Relaxed structures: ZrSiS

In ZrSiS, a fraction x of the Zr atoms was replaced by Hf. Every composition used one cell of 12 atoms with 4 of these sites, and the atoms and the lattice relaxed.

HfSiS (P4/nmm), relaxed in PBE:
{"group": "P4/nmm", "origin": 2, "cell": {"a": 3.526, "c": 8.1}, "sites": [["Hf", "2c", 0.25, 0.25, 0.733], ["S", "2c", 0.25, 0.25, 0.3798], ["Si", "2a", 0.25, 0.75, 0]]}
